Relaxed structures: Se

Hydrostatic pressure was applied to Se. The atoms and the lattice relaxed at each pressure.

Se (R-3m), unstable to distortion according to a learned potential, relaxed in rVV10 (our DFT code):
{"group": "R-3m", "cell": {"a": 3.471, "c": 15.557}, "sites": [["Se", "6c", 0, 0, 0.0709]]}

Se (R-3m), unstable to distortion according to a learned potential, relaxed in LDA (VASP):
{"group": "R-3m", "cell": {"a": 3.326, "c": 14.84}, "sites": [["Se", "6c", 0, 0, 0.0731]]}

Se (R-3m), unstable to distortion according to a learned potential, relaxed in vdW-DF3-opt1 (Quantum ESPRESSO):
{"group": "R-3m", "cell": {"a": 3.385, "c": 15.217}, "sites": [["Se", "6c", 0, 0, 0.0717]]}

Se (R-3m), unstable to distortion according to a learned potential, relaxed in r2SCAN+D4 (our DFT code):
{"group": "R-3m", "cell": {"a": 3.407, "c": 15.698}, "sites": [["Se", "6c", 0, 0, 0.0686]]}

Se (R-3m), unstable to distortion according to a learned potential, relaxed in BLYP+D3(BJ) (SIESTA):
{"group": "R-3m", "cell": {"a": 3.451, "c": 15.483}, "sites": [["Se", "6c", 0, 0, 0.0724]]}

Se (R-3m), at 2 GPa, relaxed in rVV10 (our DFT code):
{"group": "R-3m", "cell": {"a": 3.411, "c": 15.157}, "sites": [["Se", "6c", 0, 0, 0.0726]]}

Se (R-3m), at 2 GPa, relaxed in LDA (VASP):
{"group": "R-3m", "cell": {"a": 3.246, "c": 14.505}, "sites": [["Se", "6c", 0, 0, 0.0754]]}

Se (R-3m), at 2 GPa, relaxed in vdW-DF3-opt1 (Quantum ESPRESSO):
{"group": "R-3m", "cell": {"a": 3.331, "c": 14.847}, "sites": [["Se", "6c", 0, 0, 0.0734]]}

Se (R-3m), at 2 GPa, relaxed in r2SCAN+D4 (our DFT code):
{"group": "R-3m", "cell": {"a": 3.35, "c": 15.163}, "sites": [["Se", "6c", 0, 0, 0.071]]}

Se (R-3m), at 2 GPa, relaxed in BLYP+D3(BJ) (SIESTA):
{"group": "R-3m", "cell": {"a": 3.39, "c": 15.11}, "sites": [["Se", "6c", 0, 0, 0.0741]]}

Se (R-3m), at 4 GPa, relaxed in rVV10 (our DFT code):
{"group": "R-3m", "cell": {"a": 3.363, "c": 14.893}, "sites": [["Se", "6c", 0, 0, 0.0738]]}

Se (R-3m), at 4 GPa, relaxed in vdW-DF3-opt1 (Quantum ESPRESSO):
{"group": "R-3m", "cell": {"a": 3.259, "c": 14.626}, "sites": [["Se", "6c", 0, 0, 0.0749]]}

Se (R-3m), at 4 GPa, relaxed in r2SCAN+D4 (our DFT code):
{"group": "R-3m", "cell": {"a": 3.31, "c": 14.832}, "sites": [["Se", "6c", 0, 0, 0.0725]]}

Se (R-3m), at 4 GPa, relaxed in BLYP+D3(BJ) (SIESTA):
{"group": "R-3m", "cell": {"a": 3.325, "c": 14.918}, "sites": [["Se", "6c", 0, 0, 0.0752]]}

Se (R-3m), at 8 GPa, relaxed in vdW-DF3-opt1 (Quantum ESPRESSO):
{"group": "R-3m", "cell": {"a": 3.146, "c": 14.367}, "sites": [["Se", "6c", 0, 0, 0.0772]]}

Se (R-3m), at 8 GPa, relaxed in r2SCAN+D4 (our DFT code):
{"group": "R-3m", "cell": {"a": 3.219, "c": 14.508}, "sites": [["Se", "6c", 0, 0, 0.0741]]}

Se (R-3m), at 8 GPa, relaxed in BLYP+D3(BJ) (SIESTA):
{"group": "R-3m", "cell": {"a": 3.206, "c": 14.656}, "sites": [["Se", "6c", 0, 0, 0.0774]]}
